Relaxed structures: Cu2InGaO4

A uniaxial stress strained Cu2InGaO4 along [1-100]. Positive strain is tensile. The atoms and the rest of the lattice relaxed, so that the only stress is the imposed one.

Cu2InGaO4 (P-3m1), -2.4% uniaxial strain along [1-100], relaxed in PBEsol (VASP):
{"group": "C2/m", "cell": {"a": 5.304, "b": 3.167, "c": 11.591, "beta": 90.29}, "sites": [["Cu", "4i", 0.1668, 0.5, 0.2585], ["Ga", "2c", 0, 0, 0.5], ["In", "2a", 0, 0, 0], ["O", "4i", 0.1637, 0.5, 0.1003], ["O", "4i", 0.1673, 0.5, 0.417]]}

Cu2InGaO4 (P-3m1), -1.2% uniaxial strain along [1-100], relaxed in PBEsol (VASP):
{"group": "C2/m", "cell": {"a": 5.369, "b": 3.152, "c": 11.567, "beta": 90.14}, "sites": [["Cu", "4i", 0.1668, 0.5, 0.2585], ["Ga", "2c", 0, 0, 0.5], ["In", "2a", 0, 0, 0], ["O", "4i", 0.1652, 0.5, 0.1], ["O", "4i", 0.1671, 0.5, 0.4173]]}

Cu2InGaO4 (P-3m1), +1.2% uniaxial strain along [1-100], relaxed in PBEsol (VASP):
{"group": "C2/m", "cell": {"a": 5.5, "b": 3.124, "c": 11.52, "beta": 90.16}, "sites": [["Cu", "4i", 0.1663, 0.5, 0.7416], ["Ga", "2c", 0, 0, 0.5], ["In", "2a", 0, 0, 0], ["O", "4i", 0.166, 0.5, 0.5824], ["O", "4i", 0.1678, 0.5, 0.9007]]}

Cu2InGaO4 (P-3m1), +2.4% uniaxial strain along [1-100], relaxed in PBEsol (VASP):
{"group": "C2/m", "cell": {"a": 5.565, "b": 3.112, "c": 11.496, "beta": 90.27}, "sites": [["Cu", "4i", 0.1658, 0.5, 0.7417], ["Ga", "2c", 0, 0, 0.5], ["In", "2a", 0, 0, 0], ["O", "4i", 0.1649, 0.5, 0.5822], ["O", "4i", 0.169, 0.5, 0.901]]}

Cu2InGaO4 (P-3m1), +2.4% uniaxial strain along [1-100], other dimensions held, relaxed in PBEsol (VASP):
{"group": "C2/m", "cell": {"a": 5.565, "b": 3.138, "c": 11.543, "beta": 90.0}, "sites": [["Cu", "4i", 0.1659, 0.5, 0.7418], ["Ga", "2c", 0, 0, 0.5], ["In", "2a", 0, 0, 0], ["O", "4i", 0.1646, 0.5, 0.5822], ["O", "4i", 0.1689, 0.5, 0.9012]]}
